Crystal record: AgLiS (Pnma)

AgLiS was derived from AgCuS (Pnma) by replacing Cu by Li.

We optimised the atoms and lattice with plane-wave PBEsol in VASP, keeping the symmetry. For comparison we relaxed it with the machine-learned potential PET-OMAD-S.

Computing times, on virtual CPUs of a shared server
Method | k-points | One run
PBEsol (VASP) | 4×8×5 | 5 min on 2 CPUs
PET-OMAD-S | n/a | under 1 s on 1 CPU
One run is the wall time to compute the 12-atom cell from scratch, at fixed geometry with those k-points, plus any analysis of its bands, orbitals and charges, which differs between methods.

The cell's proportions changed by 24% as it relaxed. The relaxed crystal lies within 0.1 Å of the higher symmetry Cmcm. In a test of crystals so near a higher symmetry, about one in twenty had stopped over 1 meV per atom short of its minimum. The formation energy's elemental references include the S8 molecule. In PBEsol, the conduction edge lies off the points of symmetry and was only roughly located, which at times puts the electron mass 10% or more off.

The crystal is orthorhombic (Pnma). Its primitive cell in extended XYZ format, in Å:
12
Lattice="7.3871 0 0 0 4.5753 0 0 0 6.4705" pbc="T T T"
S 5.518 1.144 0.134
S 1.824 1.144 3.101
S 5.563 3.432 3.369
S 1.869 3.432 6.336
Li 1.829 3.432 2.303
Li 5.523 3.432 0.933
Li 1.864 1.144 5.538
Li 5.558 1.144 4.168
Ag 7.37 1.144 1.61
Ag 3.677 1.144 1.626
Ag 3.711 3.432 4.845
Ag 0.017 3.432 4.861

Li has 3 S at 2.42 to 2.44 Å.

Property | Method and value
Band gap (eV) | PBEsol gives 1.65
Formation energy (eV/atom) | PBEsol gives −0.620, PET-OMAD-S gives −0.613
Volume per atom (Å³) | PBEsol gives 18.22, PET-OMAD-S gives 17.83
Bulk modulus (GPa) | PET-OMAD-S gives 22
Harmonic-mean electron mass (m_e) | PBEsol gives 0.345
Harmonic-mean hole mass (m_e) | PBEsol gives 1.19

In PBEsol the gap is indirect; the valence edge is mainly Ag s, Ag d and S p; the conduction edge is mainly Ag s and Ag p. Local-orbital AM05 in the program SIESTA has no result, as it relaxes the crystal to another structure.

At 0 K, PET-OMAD-S finds no imaginary vibration in a supercell of 48 atoms.